Relaxed structures: NaInO2

Films of NaInO2 with (10-10) faces were cut to different thicknesses. Each has the bulk's composition, and bare surfaces. Indices refer to the conventional cell of the ordered crystal (R-3m). The in-plane lattice was held at the bulk's, and all atoms relaxed.

NaInO2 (R-3m), relaxed in PBE (VASP):
{"group": "R-3m", "cell": {"a": 3.286, "c": 16.609}, "sites": [["In", "3a", 0, 0, 0], ["Na", "3b", 0, 0, 0.5], ["O", "6c", 0, 0, 0.262]]}

The (10-10) surface of NaInO2 (R-3m), 3.8 Å film, relaxed in PBE (VASP):
16
Lattice="3.2856 0 0 0 16.6089 0 0 0 15.8455" pbc="T T F"
O 1.643 1.349 5.9
Na 0 2.768 6.101
Na 1.643 13.275 6.489
O 0 14.886 6.661
In 1.643 6.565 6.955
In 1.643 16.334 7.125
O 1.643 11.174 7.306
O 1.643 4.39 7.429
O 0 6.682 8.416
O 0 16.508 8.539
In 0 11.347 8.721
In 0 4.508 8.89
O 1.643 12.796 9.185
Na 0 14.407 9.357
Na 1.643 8.304 9.744
O 0 9.724 9.945

The (10-10) surface of NaInO2 (R-3m), 4.7 Å film, relaxed in PBE (VASP):
20
Lattice="3.2856 0 0 0 16.6089 0 0 0 16.7939" pbc="T T F"
Na 1.643 14.858 6.03
O 1.643 0.433 6.278
Na 0 1.943 6.28
In 1.643 5.818 6.622
O 1.643 12.601 6.754
O 1.643 3.85 7.126
O 0 6.981 7.186
In 0 13.002 7.958
O 0 15.104 7.979
In 1.643 0 8.397
Na 1.643 8.304 8.397
O 0 1.504 8.815
In 0 3.607 8.836
O 0 9.628 9.608
O 1.643 12.759 9.668
O 1.643 4.007 10.04
In 1.643 10.791 10.172
Na 0 14.666 10.514
O 1.643 16.176 10.516
Na 1.643 1.751 10.764

The (10-10) surface of NaInO2 (R-3m), 5.7 Å film, relaxed in PBE (VASP):
24
Lattice="3.2856 0 0 0 16.6089 0 0 0 17.7424" pbc="T T F"
O 0 5.457 4.327
In 1.643 5.327 5.442
O 1.643 10.862 6.423
Na 0 1.751 6.933
O 1.643 3.748 7.034
Na 1.643 8.708 7.12
O 1.643 6.443 7.376
In 0 11.458 7.537
O 1.643 0.374 7.713
In 0 4.939 8.03
Na 1.643 14.776 8.07
O 1.643 12.52 8.77
O 0 9.625 8.972
In 1.643 0.597 9.712
Na 0 7.369 9.672
O 0 5.162 10.029
In 1.643 10.687 10.206
O 0 15.702 10.367
Na 0 13.437 10.623
O 0 1.789 10.708
Na 1.643 3.786 10.809
O 0 11.283 11.319
In 0 0.209 12.301
O 1.643 0.079 13.415
